Relaxed structures: CoPt4Fe3

In CoPt4Fe3, every Pt atom was replaced by Ni or Ir. Each began in the structure of CoPt4Fe3, and the atoms and the lattice relaxed within its symmetry.

CoNi4Fe3 (I4/mmm), held on the lattice of CoPt4Fe3, spin-polarized, relaxed in PBEsol (our DFT code) (doubtful):
{"group": "I4/mmm", "cell": {"a": 3.783, "c": 14.861}, "sites": [["Co", "2a", 0, 0, 0], ["Fe", "2b", 0, 0, 0.5], ["Fe", "4e", 0, 0, 0.2506], ["Ni", "8g", 0, 0.5, 0.1236]]}

CoNi4Fe3 (started in I4/mmm), held on the lattice of CoPt4Fe3, spin-polarized, relaxed in r2SCAN (VASP) (doubtful: the cells may be in different spin or electronic states, so their differences needn't come from the stated change):
{"group": "P4/mmm", "cell": {"a": 3.864, "c": 14.798}, "sites": [["Co", "1a", 0, 0, 0], ["Co", "1d", 0.5, 0.5, 0.5], ["Fe", "1b", 0, 0, 0.5], ["Fe", "1c", 0.5, 0.5, 0], ["Fe", "2g", 0, 0, 0.249], ["Fe", "2h", 0.5, 0.5, 0.2508], ["Ni", "4i", 0, 0.5, 0.1229], ["Ni", "4i", 0, 0.5, 0.3768]]}
